Relaxed structures: CClF3

In CClF3, every Cl atom was replaced by Br or I. Each began in the structure of CClF3, and the atoms and the lattice relaxed within its symmetry.

CClF3 (Cmc21), relaxed in rev-vdW-DF2 (VASP) (doubtful: two programs disagree under rev-vdW-DF2):
{"group": "Cmc2_1", "cell": {"a": 7.06, "b": 9.488, "c": 4.65}, "sites": [["C", "4a", 0, 0.1875, 0.0001], ["Cl", "4a", 0, 0.3658, 0.9018], ["F", "4a", 0, 0.1734, 0.2893], ["F", "8b", 0.155, 0.1215, 0.8951]]}

CClF3 (Cmc21), relaxed in r2SCAN+D3(BJ) (VASP) (doubtful: two programs disagree under rev-vdW-DF2):
{"group": "Cmc2_1", "cell": {"a": 7.012, "b": 9.449, "c": 4.591}, "sites": [["C", "4a", 0, 0.1864, 0], ["Cl", "4a", 0, 0.3644, 0.9023], ["F", "4a", 0, 0.1718, 0.2908], ["F", "8b", 0.1549, 0.1206, 0.8941]]}

CClF3 (Cmc21), relaxed in BEEF-vdW (VASP):
{"group": "Cmc2_1", "cell": {"a": 7.271, "b": 9.74, "c": 4.783}, "sites": [["C", "4a", 0, 0.1862, 0.9998], ["Cl", "4a", 0, 0.3599, 0.9053], ["F", "4a", 0, 0.172, 0.2817], ["F", "8b", 0.1509, 0.1216, 0.8973]]}

CClF3 (Cmc21), relaxed in optB88-vdW (SIESTA):
{"group": "Cmc2_1", "cell": {"a": 6.902, "b": 9.363, "c": 4.499}, "sites": [["C", "4a", 0, 0.1837, 0.001], ["Cl", "4a", 0, 0.3677, 0.8964], ["F", "4a", 0, 0.1706, 0.3016], ["F", "8b", 0.1597, 0.1169, 0.8912]]}

CBrF3 (Cmc21), relaxed in HSE06+D3 (VASP):
{"group": "Cmc2_1", "cell": {"a": 7.598, "b": 10.206, "c": 4.832}, "sites": [["Br", "4a", 0, 0.3602, 0.9036], ["C", "4a", 0, 0.1782, 0.0018], ["F", "4a", 0, 0.1642, 0.2758], ["F", "8b", 0.1421, 0.1189, 0.9001]]}

CBrF3 (Cmc21), relaxed in rev-vdW-DF2 (VASP):
{"group": "Cmc2_1", "cell": {"a": 7.371, "b": 9.995, "c": 4.676}, "sites": [["Br", "4a", 0, 0.3662, 0.8969], ["C", "4a", 0, 0.1781, 0.0024], ["F", "4a", 0, 0.1641, 0.2894], ["F", "8b", 0.1484, 0.1164, 0.8964]]}

CBrF3 (Cmc21), relaxed in r2SCAN+D3(BJ) (VASP):
{"group": "Cmc2_1", "cell": {"a": 7.345, "b": 9.956, "c": 4.62}, "sites": [["Br", "4a", 0, 0.3632, 0.8975], ["C", "4a", 0, 0.1758, 0.0022], ["F", "4a", 0, 0.1616, 0.2906], ["F", "8b", 0.1479, 0.1144, 0.8955]]}

CBrF3 (Cmc21), relaxed in BEEF-vdW (VASP):
{"group": "Cmc2_1", "cell": {"a": 7.58, "b": 10.356, "c": 4.825}, "sites": [["Br", "4a", 0, 0.3569, 0.9032], ["C", "4a", 0, 0.1747, 0.0018], ["F", "4a", 0, 0.1601, 0.2805], ["F", "8b", 0.1447, 0.1153, 0.898]]}

CBrF3 (Cmc21), relaxed in optB88-vdW (SIESTA):
{"group": "Cmc2_1", "cell": {"a": 7.221, "b": 9.889, "c": 4.522}, "sites": [["Br", "4a", 0, 0.366, 0.8928], ["C", "4a", 0, 0.1745, 0.003], ["F", "4a", 0, 0.1605, 0.3017], ["F", "8b", 0.1526, 0.1118, 0.892]]}

CIF3 (Cmc21), relaxed in rev-vdW-DF2 (VASP) (doubtful: two programs disagree under rev-vdW-DF2):
{"group": "Cmc2_1", "cell": {"a": 7.832, "b": 10.629, "c": 4.703}, "sites": [["C", "4a", 0, 0.1667, 0.0049], ["F", "4a", 0, 0.1526, 0.2908], ["F", "8b", 0.1398, 0.1082, 0.8994], ["I", "4a", 0, 0.364, 0.8869]]}

CIF3 (Cmc21), relaxed in BEEF-vdW (VASP):
{"group": "Cmc2_1", "cell": {"a": 8.036, "b": 11.011, "c": 4.937}, "sites": [["C", "4a", 0, 0.1638, 0.0037], ["F", "4a", 0, 0.1491, 0.2767], ["F", "8b", 0.1366, 0.1072, 0.9023], ["I", "4a", 0, 0.3549, 0.8964]]}

CIF3 (Cmc21), relaxed in optB88-vdW (SIESTA):
{"group": "Cmc2_1", "cell": {"a": 7.732, "b": 10.588, "c": 4.562}, "sites": [["C", "4a", 0, 0.1619, 0.0056], ["F", "4a", 0, 0.1478, 0.3021], ["F", "8b", 0.1426, 0.1029, 0.8952], ["I", "4a", 0, 0.3619, 0.8833]]}

CBrF3 (Cmc21), held on the lattice of CClF3, relaxed in HSE06+D3 (VASP):
{"group": "Cmc2_1", "cell": {"a": 7.279, "b": 9.7, "c": 4.775}, "sites": [["Br", "4a", 0, 0.3661, 0.891], ["C", "4a", 0, 0.177, 0.0027], ["F", "4a", 0, 0.1665, 0.2807], ["F", "8b", 0.1483, 0.113, 0.9035]]}

CBrF3 (Cmc21), held on the lattice of CClF3, relaxed in rev-vdW-DF2 (VASP):
{"group": "Cmc2_1", "cell": {"a": 7.06, "b": 9.488, "c": 4.65}, "sites": [["Br", "4a", 0, 0.3709, 0.8832], ["C", "4a", 0, 0.1759, 0.0034], ["F", "4a", 0, 0.1661, 0.2929], ["F", "8b", 0.1548, 0.1091, 0.9009]]}

CBrF3 (Cmc21), held on the lattice of CClF3, relaxed in r2SCAN+D3(BJ) (VASP):
{"group": "Cmc2_1", "cell": {"a": 7.012, "b": 9.449, "c": 4.591}, "sites": [["Br", "4a", 0, 0.3684, 0.8843], ["C", "4a", 0, 0.174, 0.0032], ["F", "4a", 0, 0.1638, 0.2943], ["F", "8b", 0.1547, 0.1075, 0.8998]]}

CBrF3 (Cmc21), held on the lattice of CClF3, relaxed in BEEF-vdW (VASP):
{"group": "Cmc2_1", "cell": {"a": 7.27, "b": 9.739, "c": 4.783}, "sites": [["Br", "4a", 0, 0.3663, 0.8881], ["C", "4a", 0, 0.1759, 0.0027], ["F", "4a", 0, 0.1658, 0.2849], ["F", "8b", 0.1507, 0.1106, 0.9028]]}

CBrF3 (Cmc21), held on the lattice of CClF3, relaxed in optB88-vdW (SIESTA):
{"group": "Cmc2_1", "cell": {"a": 6.901, "b": 9.363, "c": 4.5}, "sites": [["Br", "4a", 0, 0.3716, 0.8794], ["C", "4a", 0, 0.1731, 0.0042], ["F", "4a", 0, 0.1633, 0.3052], ["F", "8b", 0.1594, 0.1053, 0.8963]]}
